Relaxed structures: WMoTe4

The amount of Sb in WMoTe4 was varied, by putting it in place of one Te atom (site 1 of 4) in cells of 24 and 12 atoms. In each cell the atoms and the lattice relaxed.

Sb substituting for Te (site 1 of 4) in WMoTe4 (P21/m), 6.25% Sb, relaxed in PBE+D3(BJ) (GPAW):
24
Lattice="0 -6.9487 0 6.3255 -3.4743 0.289 0.0833 -3.4743 13.1744" pbc="T T T"
W 1.152 -6.094 0.134
W 1.152 -2.592 0.134
Te 3.594 -6.099 1.512
Te 3.594 -2.587 1.512
Te 0.461 -4.343 2.086
Te 0.438 -0.869 2.092
Te 3.707 -7.817 4.726
Te 3.706 -4.343 4.719
Te 0.52 -6.082 5.237
Te 0.52 -2.603 5.237
Mo 4.306 -9.558 6.702
Mo 4.306 -6.077 6.702
Mo 2.007 -7.817 6.823
Mo 2.004 -4.343 6.813
Te 5.798 -11.292 8.272
Te 5.794 -7.817 8.267
Te 2.615 -9.571 8.799
Te 2.615 -6.064 8.799
Te 6.044 -13.033 11.342
Te 6.044 -9.55 11.342
Sb 2.936 -11.292 11.874
Te 2.895 -7.817 11.868
W 5.364 -11.292 13.278
W 5.334 -7.817 13.291

Sb substituting for Te (site 1 of 4) in WMoTe4 (P21/m), 12.5% Sb, relaxed in PBE+D3(BJ) (GPAW):
12
Lattice="0 -3.4567 0 -6.3688 0 -0.3242 -0.1471 0 -13.0792" pbc="T T T"
W -5.423 -2.593 -13.265
Te -2.973 -2.593 -11.919
Te -6.123 -0.864 -11.311
Te -2.704 -0.864 -8.7
Te -5.901 -2.593 -8.199
Mo -2.095 -2.593 -6.717
Mo -4.414 -0.864 -6.617
Te -0.597 -0.864 -5.154
Te -3.8 -2.593 -4.622
Te -0.415 -2.593 -2.122
Sb -3.543 -0.864 -1.611
W -1.107 -0.864 -0.183
